Relaxed structures: MnTe

Shear strain was applied to MnTe between [0001] and [11-20]. The strain is the decrease of the right angle between them, in hundredths of a radian. Only the atoms relaxed in the strained cells.

MnTe (P63/mmc), +1.12% shear strain between [0001] and [11-20], spin-polarized, relaxed in PBEsol (VASP):
{"group": "C2/c", "cell": {"a": 3.99, "b": 6.91, "c": 6.239, "beta": 90.64}, "sites": [["Mn", "4a", 0, 0, 0], ["Te", "4e", 0, 0.3333, 0.75]]}

MnTe (P63/mmc), +2.25% shear strain between [0001] and [11-20], spin-polarized, relaxed in PBEsol (VASP):
{"group": "C2/c", "cell": {"a": 3.99, "b": 6.91, "c": 6.239, "beta": 91.29}, "sites": [["Mn", "4a", 0, 0, 0], ["Te", "4e", 0, 0.3332, 0.75]]}

MnTe (P63/mmc), +3.38% shear strain between [0001] and [11-20], spin-polarized, relaxed in PBEsol (VASP):
{"group": "C2/c", "cell": {"a": 3.99, "b": 6.91, "c": 6.239, "beta": 91.94}, "sites": [["Mn", "4a", 0, 0, 0], ["Te", "4e", 0, 0.3331, 0.75]]}
